Relaxed structures from a DFT study of Ba on Si's site in Si3N4 (P31c)

They can include metastable forms and reference structures, such as a clean host or a free molecule. Learned potentials proposed many of the starting structures, and made any amorphous part.

A periodic cell (BaN48Si35, charge -1, net moment 1 μB), relaxed in DD-RSH-CAM:
84
Lattice="3.8763 -6.7139 5.6197 -7.7525 0 5.6197 -3.8763 -6.7139 -5.6197" pbc="T T T"
N -3.846 -6.711 -4.009
N -2.669 -8.85 -2.634
N -6.332 -6.704 -2.584
N -2.589 -4.576 -2.623
N -1.516 -11.299 -1.507
N -5.001 -9.255 -1.282
N -1.029 -6.345 -1.281
N -1.124 -2.638 -1.282
Si -3.48 -8.267 -1.208
N -3.887 -6.602 -1.244
N -8.792 -6.408 -1.24
Si -5.51 -6.107 -1.165
Si -2.551 -5.526 -1.194
N -5.624 -4.384 -1.13
Si -6.185 -9.53 -0.013
Si -0.302 -7.263 -0.001
Si -7.965 -7.249 0.02
Si -2.262 -2.885 0.006
N -2.57 -8.549 0.136
Si -5.214 -3.26 0.07
Ba -3.389 -10.965 0.176
N -6.302 -6.774 0.214
N -2.65 -4.556 0.226
N -5.514 -9.034 1.541
N -8.758 -7.019 1.541
N -1.65 -2.299 1.53
Si 0.246 -11.679 1.645
Si -10.299 -7.831 1.622
Si -2.536 -7.807 1.609
N -1.019 -6.966 1.55
N -4.99 -4.06 1.58
Si -1.596 -0.55 1.631
N -1.214 -10.935 1.736
Si -5.47 -7.274 1.652
N -3.867 -6.665 1.695
Si -3.526 -4.99 1.659
N -7.72 -4.47 2.498
N 0.052 -4.471 2.575
N -3.854 -11.174 2.696
Si -0.178 -6.176 2.81
Si -7.966 -6.15 2.818
Si -6.161 -3.824 2.813
Si 1.675 -3.832 2.809
Si -9.075 -3.439 2.789
Si -1.287 -3.407 2.812
Si -4.09 -12.881 2.884
Si -2.223 -10.506 2.943
Si -5.221 -10.133 2.882
N -6.463 -11.327 3.017
N -2.666 -8.816 3.03
N 1.394 -6.854 2.996
N -6.315 -6.666 3.015
N -2.573 -4.574 3.033
N -6.523 -2.139 3.007
Si 2.326 -6.215 4.316
N -5.545 -4.392 4.333
N -4.994 -9.315 4.381
N -0.996 -6.396 4.364
Si -2.547 -5.573 4.444
Si -7.398 -1.732 4.443
Si -6.464 -12.289 4.47
Si -3.535 -8.384 4.458
N -3.865 -6.684 4.473
Si -5.511 -6.129 4.453
N -7.57 -8.798 5.119
N 0.024 -8.979 5.34
N -3.868 -2.21 5.295
Si -6.174 -9.618 5.629
Si -0.202 -7.321 5.621
Si -5.202 -3.26 5.592
N -6.558 -11.276 5.843
N -2.574 -8.762 5.842
N 1.461 -6.79 5.776
N -6.349 -6.719 5.823
N -2.614 -4.535 5.827
N -6.465 -2.113 5.818
N -5.498 -9.042 7.121
N -4.993 -4.063 7.089
Si -5.511 -7.316 7.215
N -0.995 -6.975 7.16
Si -2.547 -7.795 7.273
N -3.875 -6.688 7.257
Si -3.546 -4.984 7.262
N -3.818 -6.777 10.049

A periodic cell (BaN48Si35, charge +2), relaxed in DD-RSH-CAM:
84
Lattice="3.8763 -6.7139 5.6197 -7.7525 0 5.6197 -3.8763 -6.7139 -5.6197" pbc="T T T"
N -3.847 -6.697 -4.036
N -6.282 -6.603 -2.674
N -2.631 -8.834 -2.637
N -2.56 -4.586 -2.618
N -1.495 -11.263 -1.482
N -4.974 -9.225 -1.27
N -3.891 -6.592 -1.258
N -8.75 -6.447 -1.33
N -1.06 -6.439 -1.3
N -5.519 -4.34 -1.265
N -1.122 -2.63 -1.262
Si -3.448 -8.231 -1.244
Si -5.507 -6.096 -1.21
Si -2.549 -5.54 -1.179
Si -6.207 -9.526 -0.038
Si -7.976 -7.26 -0.027
Si -5.196 -3.23 0.039
Si -2.265 -2.879 0.006
Ba -3.436 -10.936 0.08
N -2.376 -8.382 0.097
Si -0.599 -7.375 0.095
N -6.325 -6.741 0.159
N -2.658 -4.548 0.21
N -0.145 -9.432 0.759
N -0.646 -10.329 1.429
N -5.5 -9.017 1.498
N -8.782 -7.006 1.495
N -5.025 -4.06 1.536
N -1.65 -2.287 1.525
Si 0.557 -11.8 1.571
Si -10.286 -7.859 1.59
Si -2.608 -7.694 1.643
Si -5.519 -7.253 1.609
N -1.113 -6.864 1.631
Si -3.55 -4.952 1.647
Si -1.598 -0.561 1.581
N -3.932 -6.624 1.669
N -7.722 -4.512 2.51
N -3.818 -11.139 2.615
N 0.052 -4.436 2.614
Si -4.071 -12.89 2.813
Si -5.254 -10.116 2.828
Si -7.988 -6.188 2.804
Si -0.199 -6.125 2.845
Si -6.17 -3.85 2.809
Si 1.685 -3.829 2.801
Si -1.301 -3.388 2.816
Si -9.009 -3.452 2.852
N -6.452 -11.339 2.969
Si -2.318 -10.371 2.979
N -2.741 -8.747 3.02
N 1.376 -6.822 2.971
N -6.369 -6.737 2.991
N -2.604 -4.542 3.028
N -6.539 -2.162 2.987
Si 2.341 -6.199 4.286
N -5.609 -4.455 4.348
Si -6.401 -12.354 4.373
N -5.093 -9.305 4.359
N -1.029 -6.368 4.375
Si -2.603 -5.56 4.429
Si -7.393 -1.736 4.429
Si -3.609 -8.347 4.484
N -3.946 -6.675 4.475
Si -5.63 -6.209 4.456
N 0.033 -8.954 5.316
N -3.887 -2.225 5.272
Si -0.208 -7.3 5.597
Si -5.221 -3.291 5.573
Si -6.029 -9.741 5.735
N -6.518 -7.054 5.743
N -6.329 -11.402 5.791
N -2.603 -8.779 5.805
N 1.462 -6.737 5.755
N -2.623 -4.531 5.81
N -6.473 -2.126 5.803
N -1.009 -6.972 7.127
N -5.014 -4.091 7.075
N -5.425 -9.079 7.171
Si -5.561 -7.35 7.2
N -3.917 -6.708 7.219
Si -3.565 -5.007 7.222
Si -2.569 -7.813 7.252
N -3.805 -6.775 10.02
